Relaxed structures: Co2FeAl

In Co2FeAl, one Co atom in 16 was replaced by Ga, Ge or Sn. All runs used one cell of 32 atoms, in which the atoms and the lattice relaxed.

Ga substituting for Co in Co2FeAl (Fm-3m), 1 in 16, spin-polarized, relaxed in r2SCAN:
{"group": "F-43m", "cell": {"a": 11.384}, "sites": [["Al", "16e", 0.1246, 0.1246, 0.3754], ["Al", "16e", 0.1294, 0.1294, 0.8706], ["Co", "4b", 0, 0, 0.5], ["Co", "4c", 0.25, 0.25, 0.25], ["Co", "4d", 0.25, 0.25, 0.75], ["Co", "24f", 0, 0, 0.2481], ["Co", "24g", 0, 0.25, 0.25], ["Fe", "16e", 0.1244, 0.1244, 0.6244], ["Fe", "16e", 0.1273, 0.1273, 0.1273], ["Ga", "4a", 0, 0, 0]]}

Ga substituting for Co in Co2FeAl (Fm-3m), 1 in 16, spin-polarized, relaxed in PBEsol:
{"group": "F-43m", "cell": {"a": 11.31}, "sites": [["Al", "16e", 0.1247, 0.1247, 0.3753], ["Al", "16e", 0.1294, 0.1294, 0.8706], ["Co", "4b", 0, 0, 0.5], ["Co", "4c", 0.25, 0.25, 0.25], ["Co", "4d", 0.25, 0.25, 0.75], ["Co", "24f", 0, 0, 0.2483], ["Co", "24g", 0.0003, 0.25, 0.25], ["Fe", "16e", 0.1243, 0.1243, 0.6243], ["Fe", "16e", 0.1269, 0.1269, 0.1269], ["Ga", "4a", 0, 0, 0]]}

Ge substituting for Co in Co2FeAl (Fm-3m), 1 in 16, spin-polarized, relaxed in r2SCAN:
{"group": "F-43m", "cell": {"a": 11.393}, "sites": [["Al", "16e", 0.1248, 0.1248, 0.3752], ["Al", "16e", 0.1302, 0.1302, 0.8698], ["Co", "4b", 0, 0, 0.5], ["Co", "4c", 0.25, 0.25, 0.25], ["Co", "4d", 0.25, 0.25, 0.75], ["Co", "24f", 0, 0, 0.2479], ["Co", "24g", 0.0001, 0.25, 0.25], ["Fe", "16e", 0.1242, 0.1242, 0.6242], ["Fe", "16e", 0.1271, 0.1271, 0.1271], ["Ge", "4a", 0, 0, 0]]}

Ge substituting for Co in Co2FeAl (Fm-3m), 1 in 16, spin-polarized, relaxed in PBEsol:
{"group": "F-43m", "cell": {"a": 11.319}, "sites": [["Al", "16e", 0.1249, 0.1249, 0.3751], ["Al", "16e", 0.1303, 0.1303, 0.8697], ["Co", "4b", 0, 0, 0.5], ["Co", "4c", 0.25, 0.25, 0.25], ["Co", "4d", 0.25, 0.25, 0.75], ["Co", "24f", 0, 0, 0.2483], ["Co", "24g", 0.0003, 0.25, 0.25], ["Fe", "16e", 0.1241, 0.1241, 0.6241], ["Fe", "16e", 0.1268, 0.1268, 0.1268], ["Ge", "4a", 0, 0, 0]]}

Sn substituting for Co in Co2FeAl (Fm-3m), 1 in 16, spin-polarized, relaxed in r2SCAN:
{"group": "F-43m", "cell": {"a": 11.47}, "sites": [["Al", "16e", 0.1242, 0.1242, 0.3758], ["Al", "16e", 0.1334, 0.1334, 0.8666], ["Co", "4b", 0, 0, 0.5], ["Co", "4c", 0.25, 0.25, 0.25], ["Co", "4d", 0.25, 0.25, 0.75], ["Co", "24f", 0, 0, 0.2483], ["Co", "24g", 0.0003, 0.25, 0.25], ["Fe", "16e", 0.1238, 0.1238, 0.6238], ["Fe", "16e", 0.1304, 0.1304, 0.1304], ["Sn", "4a", 0, 0, 0]]}

Sn substituting for Co in Co2FeAl (Fm-3m), 1 in 16, spin-polarized, relaxed in PBEsol:
{"group": "F-43m", "cell": {"a": 11.388}, "sites": [["Al", "16e", 0.1243, 0.1243, 0.3757], ["Al", "16e", 0.1333, 0.1333, 0.8667], ["Co", "4b", 0, 0, 0.5], ["Co", "4c", 0.25, 0.25, 0.25], ["Co", "4d", 0.25, 0.25, 0.75], ["Co", "24f", 0, 0, 0.2486], ["Co", "24g", 0.0006, 0.25, 0.25], ["Fe", "16e", 0.1237, 0.1237, 0.6237], ["Fe", "16e", 0.1301, 0.1301, 0.1301], ["Sn", "4a", 0, 0, 0]]}
